Relaxed structures: NiAl2O4

One point defect at a time was put into NiAl2O4: Al vacancy; Ni-on-Al antisite; Ni vacancy. The perfect cell has 28 atoms. Its lattice was held, and the atoms relaxed.

NiAl2O4 (Fddd), spin-polarized, relaxed in PBEsol:
{"group": "Fddd", "origin": 2, "cell": {"a": 8.068, "b": 8.069, "c": 8.069}, "sites": [["Al", "16c", 0, 0, 0], ["Ni", "8b", 0.125, 0.125, 0.625], ["O", "32h", 0.0133, 0.0137, 0.2359]]}

A neutral Al vacancy in NiAl2O4 (Fddd), 28-atom cell, spin-polarized, relaxed in PBEsol:
{"group": "P2/m", "cell": {"a": 5.705, "b": 5.705, "c": 8.069, "beta": 90.0}, "sites": [["Al", "1b", 0, 0.5, 0], ["Al", "1e", 0.5, 0.5, 0], ["Al", "1g", 0.5, 0, 0.5], ["Al", "4o", 0.2433, 0.2481, 0.7447], ["Ni", "2m", 0.2462, 0, 0.1288], ["Ni", "2n", 0.2506, 0.5, 0.3839], ["O", "2m", 0.0341, 0, 0.7649], ["O", "2m", 0.474, 0, 0.7399], ["O", "2n", 0.0199, 0.5, 0.7623], ["O", "2n", 0.4742, 0.5, 0.765], ["O", "4o", 0.2508, 0.2776, 0.9882], ["O", "4o", 0.2715, 0.2402, 0.5154]]}

A neutral Ni-on-Al antisite in NiAl2O4 (Fddd), 28-atom cell, spin-polarized, relaxed in PBEsol (doubtful):
{"group": "P2/m", "cell": {"a": 5.705, "b": 5.705, "c": 8.069, "beta": 90.0}, "sites": [["Al", "1b", 0, 0.5, 0], ["Al", "1e", 0.5, 0.5, 0], ["Al", "1g", 0.5, 0, 0.5], ["Al", "4o", 0.2496, 0.2502, 0.7499], ["Ni", "1c", 0, 0, 0.5], ["Ni", "2m", 0.2483, 0, 0.1259], ["Ni", "2n", 0.2505, 0.5, 0.3774], ["O", "2m", 0.0289, 0, 0.743], ["O", "2m", 0.4727, 0, 0.7366], ["O", "2n", 0.0264, 0.5, 0.7636], ["O", "2n", 0.4732, 0.5, 0.7639], ["O", "4o", 0.25, 0.2772, 0.9865], ["O", "4o", 0.2566, 0.228, 0.5143]]}

A neutral Ni vacancy in NiAl2O4 (Fddd), 28-atom cell, spin-polarized, relaxed in PBEsol:
{"group": "P-4m2", "cell": {"a": 5.705, "c": 8.069}, "sites": [["Al", "4j", 0, 0.2475, 0.8698], ["Al", "4k", 0.2385, 0.5, 0.6234], ["Ni", "1b", 0.5, 0.5, 0], ["Ni", "2g", 0, 0.5, 0.2549], ["O", "4j", 0, 0.228, 0.1098], ["O", "4j", 0, 0.2819, 0.6468], ["O", "4k", 0.2302, 0.5, 0.869], ["O", "4k", 0.2787, 0.5, 0.3858]]}
